Monoclinic SrZrCo4As4 from first principles

The starting structure is that of EuCo2P2 (I4/mmm), with P replaced by As and Eu replaced by equal parts of Sr and Zr in one ordered arrangement.

Method
The geometry is from PBEsol (VASP, 450 eV cutoff) under symmetry constraints.

Computing times, on virtual CPUs of a shared server
Method | k-points | One run
PBEsol (VASP) | 9×9×4 | 3.1 min on 16 CPUs
One run is the wall time to compute the 10-atom cell from scratch, at fixed geometry with those k-points, plus any analysis of its bands, orbitals and charges, which differs between methods.

The density of states is a broadened average over interpolated bands, and can be 20% or more from the value at the Fermi level itself. The spins were started parallel.

Structure
The crystal is monoclinic (C2/m). Its primitive cell in fractional coordinates:
a, b, c = 5.682, 5.682, 7.872 Å; α, β, γ = 110.01°, 110.01°, 40.38°
Co 0.2502 0.2502 0.3683
Co 0.7506 0.7506 0.1199
Co 0.2494 0.2494 0.8801
Co 0.7498 0.7498 0.6317
As 0.6341 0.6341 0.3117
As 0.3739 0.3739 0.1797
As 0.6261 0.6261 0.8203
As 0.3659 0.3659 0.6883
Sr 0 0 0.5
Zr 0 0 0

Properties
Formation energy (eV/atom): PBEsol gives −0.578
Spin moment per atom (μB): PBEsol gives 0.26
Volume per atom (Å³): PBEsol gives 15.33
Density of states at E_F (states/eV per atom): PBEsol gives 0.54

It has no band gap in PBEsol, and the states at the Fermi level are mainly Co d.